Relaxed structures: CsCdBr3

Superlattices of CsCdBr3 and CsMgBr3 were built with (0001) interfaces. Each has n planes of Cd and then n of Mg, and n was varied. Each stands free: its atoms and lattice relaxed, so the two kinds of layer share one in-plane lattice. The two pure crystals are given unstrained, in the same structure.

Cs2MgCdBr6 (P-3m1), 1 + 1 superlattice, relaxed in PBEsol (GPAW):
{"group": "P-3m1", "cell": {"a": 7.586, "c": 6.59}, "sites": [["Br", "6i", 0.1642, 0.3284, 0.2409], ["Cd", "1b", 0, 0, 0.5], ["Cs", "2d", "1/3", "2/3", 0.7481], ["Mg", "1a", 0, 0, 0]]}

Cs2MgCdBr6 (P-3m1), 1 + 1 superlattice, relaxed in LAK (VASP):
{"group": "P-3m1", "cell": {"a": 7.679, "c": 6.701}, "sites": [["Br", "6i", 0.1642, 0.3284, 0.7629], ["Cd", "1b", 0, 0, 0.5], ["Cs", "2d", "1/3", "2/3", 0.2529], ["Mg", "1a", 0, 0, 0]]}
